Relaxed structures: Pt2Ni2CuRu3

Biaxial strain was applied to Pt2Ni2CuRu3 in the (001) plane. Positive strain is tensile. Indices refer to the conventional cell of the ordered crystal (Fmmm). On the tetragonal axes of the simpler crystal in which Ru and Cu aren't told apart, (001) is of the type {001}. The atoms and the rest of the lattice relaxed, so that the only stress is the imposed one.

Pt2Ni2CuRu3 (Fmmm), relaxed in PBEsol:
{"group": "Fmmm", "cell": {"a": 7.3, "b": 7.38, "c": 7.659}, "sites": [["Cu", "4b", 0, 0, 0.5], ["Ni", "8c", 0, 0.25, 0.25], ["Pt", "8d", 0.25, 0, 0.25], ["Ru", "4a", 0, 0, 0], ["Ru", "8e", 0.25, 0.25, 0]]}

Pt2Ni2CuRu3 (Fmmm), -2% biaxial strain in the (001) plane, relaxed in PBEsol:
{"group": "Fmmm", "cell": {"a": 7.154, "b": 7.232, "c": 7.845}, "sites": [["Cu", "4a", 0, 0, 0], ["Ni", "8c", 0, 0.25, 0.25], ["Pt", "8d", 0.25, 0, 0.25], ["Ru", "4b", 0, 0, 0.5], ["Ru", "8e", 0.25, 0.25, 0]]}

Pt2Ni2CuRu3 (Fmmm), -2% biaxial strain in the (001) plane, relaxed in r2SCAN:
{"group": "Fmmm", "cell": {"a": 7.157, "b": 7.249, "c": 7.933}, "sites": [["Cu", "4a", 0, 0, 0], ["Ni", "8c", 0, 0.25, 0.25], ["Pt", "8d", 0.25, 0, 0.25], ["Ru", "4b", 0, 0, 0.5], ["Ru", "8e", 0.25, 0.25, 0]]}

Pt2Ni2CuRu3 (Fmmm), -2% biaxial strain in the (001) plane, relaxed in HSE06:
{"group": "Fmmm", "cell": {"a": 7.074, "b": 7.169, "c": 8.021}, "sites": [["Cu", "4a", 0, 0, 0], ["Ni", "8c", 0, 0.25, 0.25], ["Pt", "8d", 0.25, 0, 0.25], ["Ru", "4b", 0, 0, 0.5], ["Ru", "8e", 0.25, 0.25, 0]]}

Pt2Ni2CuRu3 (Fmmm), -1% biaxial strain in the (001) plane, relaxed in PBEsol:
{"group": "Fmmm", "cell": {"a": 7.227, "b": 7.306, "c": 7.751}, "sites": [["Cu", "4a", 0, 0, 0], ["Ni", "8c", 0, 0.25, 0.25], ["Pt", "8d", 0.25, 0, 0.25], ["Ru", "4b", 0, 0, 0.5], ["Ru", "8e", 0.25, 0.25, 0]]}

Pt2Ni2CuRu3 (Fmmm), -1% biaxial strain in the (001) plane, relaxed in r2SCAN:
{"group": "Fmmm", "cell": {"a": 7.23, "b": 7.323, "c": 7.837}, "sites": [["Cu", "4b", 0, 0, 0.5], ["Ni", "8c", 0, 0.25, 0.25], ["Pt", "8d", 0.25, 0, 0.25], ["Ru", "4a", 0, 0, 0], ["Ru", "8e", 0.25, 0.25, 0]]}

Pt2Ni2CuRu3 (Fmmm), -1% biaxial strain in the (001) plane, relaxed in HSE06:
{"group": "Fmmm", "cell": {"a": 7.146, "b": 7.242, "c": 7.937}, "sites": [["Cu", "4a", 0, 0, 0], ["Ni", "8c", 0, 0.25, 0.25], ["Pt", "8d", 0.25, 0, 0.25], ["Ru", "4b", 0, 0, 0.5], ["Ru", "8e", 0.25, 0.25, 0]]}

Pt2Ni2CuRu3 (Fmmm), +1% biaxial strain in the (001) plane, relaxed in PBEsol:
{"group": "Fmmm", "cell": {"a": 7.373, "b": 7.454, "c": 7.568}, "sites": [["Cu", "4b", 0, 0, 0.5], ["Ni", "8c", 0, 0.25, 0.25], ["Pt", "8d", 0.25, 0, 0.25], ["Ru", "4a", 0, 0, 0], ["Ru", "8e", 0.25, 0.25, 0]]}

Pt2Ni2CuRu3 (Fmmm), +1% biaxial strain in the (001) plane, relaxed in r2SCAN:
{"group": "Fmmm", "cell": {"a": 7.377, "b": 7.471, "c": 7.647}, "sites": [["Cu", "4a", 0, 0, 0], ["Ni", "8c", 0, 0.25, 0.25], ["Pt", "8d", 0.25, 0, 0.25], ["Ru", "4b", 0, 0, 0.5], ["Ru", "8e", 0.25, 0.25, 0]]}

Pt2Ni2CuRu3 (Fmmm), +1% biaxial strain in the (001) plane, relaxed in HSE06:
{"group": "Fmmm", "cell": {"a": 7.291, "b": 7.389, "c": 7.757}, "sites": [["Cu", "4a", 0, 0, 0], ["Ni", "8c", 0, 0.25, 0.25], ["Pt", "8d", 0.25, 0, 0.25], ["Ru", "4b", 0, 0, 0.5], ["Ru", "8e", 0.25, 0.25, 0]]}

Pt2Ni2CuRu3 (Fmmm), +2% biaxial strain in the (001) plane, relaxed in PBEsol:
{"group": "Fmmm", "cell": {"a": 7.446, "b": 7.482, "c": 7.528}, "sites": [["Cu", "4a", 0, 0, 0], ["Ni", "8c", 0, 0.25, 0.25], ["Pt", "8e", 0.25, 0.25, 0], ["Ru", "4b", 0, 0, 0.5], ["Ru", "8d", 0.25, 0, 0.25]]}

Pt2Ni2CuRu3 (Fmmm), +2% biaxial strain in the (001) plane, relaxed in r2SCAN:
{"group": "Fmmm", "cell": {"a": 7.45, "b": 7.545, "c": 7.556}, "sites": [["Cu", "4a", 0, 0, 0], ["Ni", "8c", 0, 0.25, 0.25], ["Pt", "8d", 0.25, 0, 0.25], ["Ru", "4b", 0, 0, 0.5], ["Ru", "8e", 0.25, 0.25, 0]]}

Pt2Ni2CuRu3 (Fmmm), +2% biaxial strain in the (001) plane, relaxed in HSE06:
{"group": "Fmmm", "cell": {"a": 7.363, "b": 7.462, "c": 7.662}, "sites": [["Cu", "4a", 0, 0, 0], ["Ni", "8c", 0, 0.25, 0.25], ["Pt", "8d", 0.25, 0, 0.25], ["Ru", "4b", 0, 0, 0.5], ["Ru", "8e", 0.25, 0.25, 0]]}

Pt2Ni2CuRu3 (Fmmm), +2% biaxial strain in the (001) plane, other dimensions held, relaxed in PBEsol:
{"group": "Fmmm", "cell": {"a": 7.446, "b": 7.528, "c": 7.659}, "sites": [["Cu", "4a", 0, 0, 0], ["Ni", "8c", 0, 0.25, 0.25], ["Pt", "8d", 0.25, 0, 0.25], ["Ru", "4b", 0, 0, 0.5], ["Ru", "8e", 0.25, 0.25, 0]]}

Pt2Ni2CuRu3 (Fmmm), +2% biaxial strain in the (001) plane, other dimensions held, relaxed in r2SCAN:
{"group": "Fmmm", "cell": {"a": 7.45, "b": 7.545, "c": 7.742}, "sites": [["Cu", "4a", 0, 0, 0], ["Ni", "8c", 0, 0.25, 0.25], ["Pt", "8d", 0.25, 0, 0.25], ["Ru", "4b", 0, 0, 0.5], ["Ru", "8e", 0.25, 0.25, 0]]}

Pt2Ni2CuRu3 (Fmmm), +2% biaxial strain in the (001) plane, other dimensions held, relaxed in HSE06:
{"group": "Fmmm", "cell": {"a": 7.363, "b": 7.462, "c": 7.849}, "sites": [["Cu", "4a", 0, 0, 0], ["Ni", "8c", 0, 0.25, 0.25], ["Pt", "8d", 0.25, 0, 0.25], ["Ru", "4b", 0, 0, 0.5], ["Ru", "8e", 0.25, 0.25, 0]]}
